Relaxed structures: Pd2Ge

Biaxial strain was applied to Pd2Ge in the (0001) plane. Positive strain is tensile. The atoms and the rest of the lattice relaxed, so that the only stress is the imposed one.

Pd2Ge (P-62m), relaxed in PBE (CP2K):
{"group": "P-62m", "cell": {"a": 6.768, "c": 3.541}, "sites": [["Ge", "1b", 0, 0, 0.5], ["Ge", "2c", "1/3", "2/3", 0], ["Pd", "3f", 0, 0.2677, 0], ["Pd", "3g", 0, 0.6077, 0.5]]}

Pd2Ge (P-62m), -1.5% biaxial strain in the (0001) plane, relaxed in PBEsol (VASP):
{"group": "P-62m", "cell": {"a": 6.602, "c": 3.501}, "sites": [["Ge", "1b", 0, 0, 0.5], ["Ge", "2c", "1/3", "2/3", 0], ["Pd", "3f", 0, 0.2664, 0], ["Pd", "3g", 0, 0.6062, 0.5]]}

Pd2Ge (P-62m), -1.5% biaxial strain in the (0001) plane, relaxed in PBE (CP2K):
{"group": "P-62m", "cell": {"a": 6.666, "c": 3.633}, "sites": [["Ge", "1b", 0, 0, 0.5], ["Ge", "2c", "1/3", "2/3", 0], ["Pd", "3f", 0, 0.2641, 0], ["Pd", "3g", 0, 0.6045, 0.5]]}

Pd2Ge (P-62m), +1.5% biaxial strain in the (0001) plane, relaxed in PBEsol (VASP):
{"group": "P-62m", "cell": {"a": 6.803, "c": 3.307}, "sites": [["Ge", "1b", 0, 0, 0.5], ["Ge", "2c", "1/3", "2/3", 0], ["Pd", "3f", 0, 0.2755, 0], ["Pd", "3g", 0, 0.6137, 0.5]]}

Pd2Ge (P-62m), +1.5% biaxial strain in the (0001) plane, relaxed in PBE (CP2K):
{"group": "P-62m", "cell": {"a": 6.869, "c": 3.441}, "sites": [["Ge", "1b", 0, 0, 0.5], ["Ge", "2c", "1/3", "2/3", 0], ["Pd", "3f", 0, 0.2723, 0], ["Pd", "3g", 0, 0.6114, 0.5]]}

Pd2Ge (P-62m), +3% biaxial strain in the (0001) plane, relaxed in PBEsol (VASP):
{"group": "P-62m", "cell": {"a": 6.904, "c": 3.215}, "sites": [["Ge", "1b", 0, 0, 0.5], ["Ge", "2c", "1/3", "2/3", 0], ["Pd", "3f", 0, 0.2801, 0], ["Pd", "3g", 0, 0.6173, 0.5]]}

Pd2Ge (P-62m), +3% biaxial strain in the (0001) plane, relaxed in PBE (CP2K):
{"group": "P-62m", "cell": {"a": 6.971, "c": 3.348}, "sites": [["Ge", "1b", 0, 0, 0.5], ["Ge", "2c", "1/3", "2/3", 0], ["Pd", "3f", 0, 0.2769, 0], ["Pd", "3g", 0, 0.615, 0.5]]}

Pd2Ge (P-62m), +3% biaxial strain in the (0001) plane, other dimensions held, relaxed in PBEsol (VASP):
{"group": "P-62m", "cell": {"a": 6.904, "c": 3.405}, "sites": [["Ge", "1b", 0, 0, 0.5], ["Ge", "2c", "1/3", "2/3", 0], ["Pd", "3f", 0, 0.275, 0], ["Pd", "3g", 0, 0.6141, 0.5]]}

Pd2Ge (P-62m), +3% biaxial strain in the (0001) plane, other dimensions held, relaxed in PBE (CP2K):
{"group": "P-62m", "cell": {"a": 6.971, "c": 3.542}, "sites": [["Ge", "1b", 0, 0, 0.5], ["Ge", "2c", "1/3", "2/3", 0], ["Pd", "3f", 0, 0.2722, 0], ["Pd", "3g", 0, 0.6123, 0.5]]}
